Relaxed structures: W2MoS5Te

In W2MoS5Te, every Mo atom was replaced by V, Zr or Hf. Each began in the structure of W2MoS5Te, and the atoms and the lattice relaxed within its symmetry.

W2MoS5Te (P3m1), relaxed in r2SCAN+D3(BJ):
{"group": "P3m1", "cell": {"a": 3.226, "c": 19.016}, "sites": [["Mo", "1a", 0, 0, 0.331], ["S", "1a", 0, 0, 0.0914], ["S", "1a", 0, 0, 0.9294], ["S", "1b", "1/3", "2/3", 0.5693], ["S", "1c", "2/3", "1/3", 0.2504], ["S", "1c", "2/3", "1/3", 0.4118], ["Te", "1b", "1/3", "2/3", 0.7513], ["W", "1b", "1/3", "2/3", 0.0104], ["W", "1c", "2/3", "1/3", 0.6489]]}

W2VS5Te (P3m1), spin-polarized, relaxed in rVV10:
{"group": "P3m1", "cell": {"a": 3.281, "c": 18.823}, "sites": [["S", "1a", 0, 0, 0.0958], ["S", "1a", 0, 0, 0.9298], ["S", "1b", "1/3", "2/3", 0.565], ["S", "1c", "2/3", "1/3", 0.2527], ["S", "1c", "2/3", "1/3", 0.4092], ["Te", "1b", "1/3", "2/3", 0.7514], ["V", "1a", 0, 0, 0.3312], ["W", "1b", "1/3", "2/3", 0.0128], ["W", "1c", "2/3", "1/3", 0.646]]}

W2ZrS5Te (P3m1), relaxed in rVV10:
{"group": "P3m1", "cell": {"a": 3.401, "c": 18.92}, "sites": [["S", "1a", 0, 0, 0.0887], ["S", "1a", 0, 0, 0.9274], ["S", "1b", "1/3", "2/3", 0.5726], ["S", "1c", "2/3", "1/3", 0.2445], ["S", "1c", "2/3", "1/3", 0.4176], ["Te", "1b", "1/3", "2/3", 0.7529], ["W", "1b", "1/3", "2/3", 0.0081], ["W", "1c", "2/3", "1/3", 0.6507], ["Zr", "1a", 0, 0, 0.3314]]}

W2HfS5Te (P3m1), relaxed in rVV10:
{"group": "P3m1", "cell": {"a": 3.392, "c": 18.936}, "sites": [["Hf", "1a", 0, 0, 0.3314], ["S", "1a", 0, 0, 0.0889], ["S", "1a", 0, 0, 0.9275], ["S", "1b", "1/3", "2/3", 0.5722], ["S", "1c", "2/3", "1/3", 0.2456], ["S", "1c", "2/3", "1/3", 0.4167], ["Te", "1b", "1/3", "2/3", 0.7528], ["W", "1b", "1/3", "2/3", 0.0082], ["W", "1c", "2/3", "1/3", 0.6505]]}
